Zr2Mn2GaGeC2 (P3m1)

Zr2Mn2GaGeC2 was derived from VMnGaC (P-6m2) by replacing V by Zr, then making a 2 + 2 superlattice of Ga and Ge (0001) planes (on the ordered crystal's own axes).

Method
GPAW relaxed the cell in PBEsol, with GPAW's PBE PAW data sets, plane waves to 550 eV, Gaussian smearing of 0.1 eV. That geometry also served for MS1 (VASP). A copy was also relaxed with the machine-learned potential PET-OMat-S.

Computing times, on virtual CPUs of a shared AMD EPYC server
Method | k-points | One run
PBEsol (GPAW) | 13×13×1 | 22 min on 8 CPUs
MS1 (VASP) | 13×13×1 | not given
r2SCAN (VASP) | 13×13×1 | not given
PET-OMat-S | n/a | under 1 s on 1 CPU
PBEsol+DMFT (w2dynamics) | 12×12×2 | not given
One run is the wall time to compute the 16-atom cell from scratch, at fixed geometry with those k-points, plus any analysis of its bands, orbitals and charges, which differs between methods. DMFT's k-points and times are for primitive cells, which can have fewer atoms, and one run covers its bands and all the iterations of its loop.

The formation energy's elemental references include diamond-cubic C and antiferromagnetic fcc Mn. MS1 is a meta-GGA “made simple”, with one fitted parameter. The spins were started parallel, and another order may lie lower.

Properties
Property | PBEsol | PET-OMat-S | MS1
Formation energy (eV/atom) | −0.430 | −0.397 | n/a
Spin moment per atom (μB) | 0.30 | n/a | 0.35
Volume per atom (Å³) | 13.36 | 13.87 | n/a
Bulk modulus (GPa) | n/a | 137 | n/a

It has no band gap in PBEsol, and the states at the Fermi level are mainly Mn d. r2SCAN in the program VASP disagrees on the spin moment per atom, giving 0.74 μB. Dynamical mean-field theory (PBEsol+DMFT in w2dynamics; U = 6 eV and J = 0.76 eV on Mn d) describes the paramagnet at 600 K. Such results depend on U and J. The paramagnet is a metal whose quasiparticles are damped, so its mass enhancement is rough. It has a mass enhancement of 2.0 and unscreened d moments of up to 1.1 μB.

Stability
At 0 K, PET-OMat-S finds no imaginary vibration in a supercell of 64 atoms.

Structure
The crystal is trigonal (P3m1). Its primitive cell in fractional coordinates:
a, b, c = 3.13, 3.13, 25.195 Å; α, β, γ = 90°, 90°, 120°
C 0.3333 0.6667 0.1049
C 0.3333 0.6667 0.6063
C 0.3333 0.6667 0.3908
C 0.3333 0.6667 0.8982
Zr 0 0 0.1596
Zr 0 0 0.6602
Zr 0 0 0.3358
Zr 0 0 0.8445
Mn 0.6667 0.3333 0.073
Mn 0.6667 0.3333 0.5741
Mn 0.6667 0.3333 0.4223
Mn 0.6667 0.3333 0.9306
Ge 0 0 0.002
Ge 0.6667 0.3333 0.2477
Ga 0 0 0.4979
Ga 0.6667 0.3333 0.7523